ZrTiMn2Cu8Ga4 (I4/mmm)

ZrTiMn2Cu8Ga4 was built from TiMnCu4Ga2 (P4/mmm) by replacing 50% of the Ti by Hf in an ordered pattern, then replacing Hf by Zr.

We optimised the atoms and lattice with plane-wave r2SCAN in VASP, keeping the symmetry. For comparison we relaxed it with PBEsol (VASP) and the machine-learned potential PET-OMat-S.

Computing times, on virtual CPUs of a shared AMD EPYC server
Method | k-points | One run
r2SCAN (VASP) | 6×6×6 | not given
PBEsol (VASP) | 6×6×6 | not given
OFR2 (VASP) | 6×6×6 | not given
PET-OMat-S | n/a | 1 s on 1 CPU
PBEsol+DMFT (w2dynamics) | 6×6×6 | 11 min on 16 CPUs
One run is the wall time to compute the 16-atom cell from scratch, at fixed geometry with those k-points, plus any analysis of its bands, orbitals and charges, which differs between methods. DMFT's k-points and times are for primitive cells, which can have fewer atoms, and one run covers its bands and all the iterations of its loop.

r2SCAN tends to overstate a metal's moments. The formation energy's elemental references include antiferromagnetic fcc Mn. Bulk ZrTiMn2Cu8Ga4 was computed with parallel spins. At its relaxed geometry under PBEsol, one antiparallel start ends about 50 meV per magnetic atom higher, and no other order was tried.

The crystal is tetragonal (I4/mmm). Its primitive cell in POSCAR format:
ZrTiMn2Cu8Ga4
1.0
-4.2348 4.2348 0
-4.2348 -4.2348 0
4.2348 0 6.0658
Zr Ti Mn Cu Ga
1 1 2 8 4
Direct
0 0 0
0.5 0.5 0
0.25 0.75 0.5
0.75 0.25 0.5
0.3899 0.8707 0.2605
0.8707 0.3899 0.2605
0.6101 0.1293 0.7395
0.1293 0.6101 0.7395
0.8707 0.8707 0.2605
0.3899 0.3899 0.2605
0.1293 0.1293 0.7395
0.6101 0.6101 0.7395
0.2444 0.2444 0.4889
0.7556 0.7556 0.5111
0 0.5 0
0.5 0 0

Method | Formation energy (eV/atom) | Spin moment per atom (μB) | Volume per atom (Å³) | Bulk modulus (GPa)
r2SCAN | −0.206 | 0.53 | 13.60 | n/a
PBEsol | −0.139 | 0.48 | 13.28 | n/a
PET-OMat-S | −0.149 | n/a | 13.84 | 122

It has no band gap in r2SCAN. Dynamical mean-field theory (PBEsol+DMFT in w2dynamics; U = 6 eV and J = 0.76 eV on Mn d; U = 3.7 eV and J = 0.57 eV on Ti d) describes the paramagnet at 600 K. Such results depend on U and J. The paramagnet is a bad metal, in which d electrons of Mn scatter too strongly to form quasiparticles, so it has no mass enhancement. It has unscreened d moments of up to 3.6 μB.

At 0 K, PET-OMat-S finds no imaginary vibration in a supercell of 64 atoms.